Relaxed structures: NbRu4Al3

Biaxial strain was applied to NbRu4Al3 in the (100) plane. Positive strain is tensile. The atoms and the rest of the lattice relaxed, so that the only stress is the imposed one.

NbRu4Al3 (Cmmm), relaxed in HISS:
{"group": "Cmmm", "cell": {"a": 5.994, "b": 11.984, "c": 3.033}, "sites": [["Al", "2a", 0, 0, 0], ["Al", "4i", 0, 0.2528, 0], ["Nb", "2b", 0, 0.5, 0], ["Ru", "8q", 0.2464, 0.1268, 0.5]]}

NbRu4Al3 (Cmmm), relaxed in HSE06:
{"group": "Cmmm", "cell": {"a": 6.012, "b": 12.021, "c": 3.043}, "sites": [["Al", "2a", 0, 0, 0], ["Al", "4i", 0, 0.2531, 0], ["Nb", "2b", 0, 0.5, 0], ["Ru", "8q", 0.2457, 0.127, 0.5]]}

NbRu4Al3 (Cmmm), -1.6% biaxial strain in the (100) plane, relaxed in r2SCAN:
{"group": "Cmmm", "cell": {"a": 6.101, "b": 11.867, "c": 3.011}, "sites": [["Al", "2a", 0, 0, 0], ["Al", "4i", 0, 0.2522, 0], ["Nb", "2b", 0, 0.5, 0], ["Ru", "8q", 0.2451, 0.1276, 0.5]]}

NbRu4Al3 (Cmmm), -1.6% biaxial strain in the (100) plane, relaxed in PBEsol:
{"group": "Cmmm", "cell": {"a": 6.083, "b": 11.826, "c": 3.002}, "sites": [["Al", "2a", 0, 0, 0], ["Al", "4i", 0, 0.2525, 0], ["Nb", "2b", 0, 0.5, 0], ["Ru", "8q", 0.2449, 0.1275, 0.5]]}

NbRu4Al3 (Cmmm), -1.6% biaxial strain in the (100) plane, relaxed in HISS:
{"group": "Cmmm", "cell": {"a": 6.052, "b": 11.793, "c": 2.987}, "sites": [["Al", "2a", 0, 0, 0], ["Al", "4i", 0, 0.2519, 0], ["Nb", "2b", 0, 0.5, 0], ["Ru", "8q", 0.2467, 0.1271, 0.5]]}

NbRu4Al3 (Cmmm), -1.6% biaxial strain in the (100) plane, relaxed in HSE06:
{"group": "Cmmm", "cell": {"a": 6.074, "b": 11.829, "c": 2.995}, "sites": [["Al", "2a", 0, 0, 0], ["Al", "4i", 0, 0.2522, 0], ["Nb", "2b", 0, 0.5, 0], ["Ru", "8q", 0.246, 0.1273, 0.5]]}

NbRu4Al3 (Cmmm), -0.8% biaxial strain in the (100) plane, relaxed in r2SCAN:
{"group": "Cmmm", "cell": {"a": 6.065, "b": 11.963, "c": 3.035}, "sites": [["Al", "2a", 0, 0, 0], ["Al", "4i", 0, 0.2527, 0], ["Nb", "2b", 0, 0.5, 0], ["Ru", "8q", 0.2449, 0.1274, 0.5]]}

NbRu4Al3 (Cmmm), -0.8% biaxial strain in the (100) plane, relaxed in PBEsol:
{"group": "Cmmm", "cell": {"a": 6.044, "b": 11.922, "c": 3.026}, "sites": [["Al", "2a", 0, 0, 0], ["Al", "4i", 0, 0.253, 0], ["Nb", "2b", 0, 0.5, 0], ["Ru", "8q", 0.2447, 0.1274, 0.5]]}

NbRu4Al3 (Cmmm), -0.8% biaxial strain in the (100) plane, relaxed in HISS:
{"group": "Cmmm", "cell": {"a": 6.021, "b": 11.889, "c": 3.012}, "sites": [["Al", "2a", 0, 0, 0], ["Al", "4i", 0, 0.2523, 0], ["Nb", "2b", 0, 0.5, 0], ["Ru", "8q", 0.2465, 0.1269, 0.5]]}

NbRu4Al3 (Cmmm), -0.8% biaxial strain in the (100) plane, relaxed in HSE06:
{"group": "Cmmm", "cell": {"a": 6.042, "b": 11.925, "c": 3.019}, "sites": [["Al", "2a", 0, 0, 0], ["Al", "4i", 0, 0.2527, 0], ["Nb", "2b", 0, 0.5, 0], ["Ru", "8q", 0.2459, 0.1271, 0.5]]}

NbRu4Al3 (Cmmm), +0.8% biaxial strain in the (100) plane, relaxed in r2SCAN:
{"group": "Cmmm", "cell": {"a": 5.998, "b": 12.156, "c": 3.084}, "sites": [["Al", "2a", 0, 0, 0], ["Al", "4i", 0, 0.2537, 0], ["Nb", "2b", 0, 0.5, 0], ["Ru", "8q", 0.2444, 0.1272, 0.5]]}

NbRu4Al3 (Cmmm), +0.8% biaxial strain in the (100) plane, relaxed in PBEsol:
{"group": "Cmmm", "cell": {"a": 5.973, "b": 12.115, "c": 3.075}, "sites": [["Al", "2a", 0, 0, 0], ["Al", "4i", 0, 0.2539, 0], ["Nb", "2b", 0, 0.5, 0], ["Ru", "8q", 0.2443, 0.1272, 0.5]]}

NbRu4Al3 (Cmmm), +0.8% biaxial strain in the (100) plane, relaxed in HISS:
{"group": "Cmmm", "cell": {"a": 5.965, "b": 12.08, "c": 3.06}, "sites": [["Al", "2a", 0, 0, 0], ["Al", "4i", 0, 0.2533, 0], ["Nb", "2b", 0, 0.5, 0], ["Ru", "8q", 0.2461, 0.1266, 0.5]]}

NbRu4Al3 (Cmmm), +0.8% biaxial strain in the (100) plane, relaxed in HSE06:
{"group": "Cmmm", "cell": {"a": 5.983, "b": 12.118, "c": 3.068}, "sites": [["Al", "2a", 0, 0, 0], ["Al", "4i", 0, 0.2536, 0], ["Nb", "2b", 0, 0.5, 0], ["Ru", "8q", 0.2455, 0.1268, 0.5]]}

NbRu4Al3 (Cmmm), +1.6% biaxial strain in the (100) plane, relaxed in r2SCAN:
{"group": "Cmmm", "cell": {"a": 5.968, "b": 12.253, "c": 3.109}, "sites": [["Al", "2a", 0, 0, 0], ["Al", "4i", 0, 0.2542, 0], ["Nb", "2b", 0, 0.5, 0], ["Ru", "8q", 0.2442, 0.127, 0.5]]}

NbRu4Al3 (Cmmm), +1.6% biaxial strain in the (100) plane, relaxed in PBEsol:
{"group": "Cmmm", "cell": {"a": 5.94, "b": 12.211, "c": 3.099}, "sites": [["Al", "2a", 0, 0, 0], ["Al", "4i", 0, 0.2543, 0], ["Nb", "2b", 0, 0.5, 0], ["Ru", "8q", 0.244, 0.127, 0.5]]}

NbRu4Al3 (Cmmm), +1.6% biaxial strain in the (100) plane, relaxed in HISS:
{"group": "Cmmm", "cell": {"a": 5.94, "b": 12.176, "c": 3.085}, "sites": [["Al", "2a", 0, 0, 0], ["Al", "4i", 0, 0.2538, 0], ["Nb", "2b", 0, 0.5, 0], ["Ru", "8q", 0.2459, 0.1264, 0.5]]}

NbRu4Al3 (Cmmm), +1.6% biaxial strain in the (100) plane, relaxed in HSE06:
{"group": "Cmmm", "cell": {"a": 5.956, "b": 12.214, "c": 3.092}, "sites": [["Al", "2a", 0, 0, 0], ["Al", "4i", 0, 0.2541, 0], ["Nb", "2b", 0, 0.5, 0], ["Ru", "8q", 0.2452, 0.1266, 0.5]]}

NbRu4Al3 (Cmmm), +1.6% biaxial strain in the (100) plane, other dimensions held, relaxed in r2SCAN:
{"group": "Cmmm", "cell": {"a": 6.031, "b": 12.253, "c": 3.109}, "sites": [["Al", "2a", 0, 0, 0], ["Al", "4i", 0, 0.2539, 0], ["Nb", "2b", 0, 0.5, 0], ["Ru", "8q", 0.2446, 0.127, 0.5]]}

NbRu4Al3 (Cmmm), +1.6% biaxial strain in the (100) plane, other dimensions held, relaxed in PBEsol:
{"group": "Cmmm", "cell": {"a": 6.007, "b": 12.211, "c": 3.099}, "sites": [["Al", "2a", 0, 0, 0], ["Al", "4i", 0, 0.254, 0], ["Nb", "2b", 0, 0.5, 0], ["Ru", "8q", 0.2445, 0.127, 0.5]]}

NbRu4Al3 (Cmmm), +1.6% biaxial strain in the (100) plane, other dimensions held, relaxed in HISS:
{"group": "Cmmm", "cell": {"a": 5.99, "b": 12.176, "c": 3.085}, "sites": [["Al", "2a", 0, 0, 0], ["Al", "4i", 0, 0.2535, 0], ["Nb", "2b", 0, 0.5, 0], ["Ru", "8q", 0.2464, 0.1263, 0.5]]}

NbRu4Al3 (Cmmm), +1.6% biaxial strain in the (100) plane, other dimensions held, relaxed in HSE06:
{"group": "Cmmm", "cell": {"a": 6.01, "b": 12.214, "c": 3.092}, "sites": [["Al", "2a", 0, 0, 0], ["Al", "4i", 0, 0.2539, 0], ["Nb", "2b", 0, 0.5, 0], ["Ru", "8q", 0.2457, 0.1266, 0.5]]}
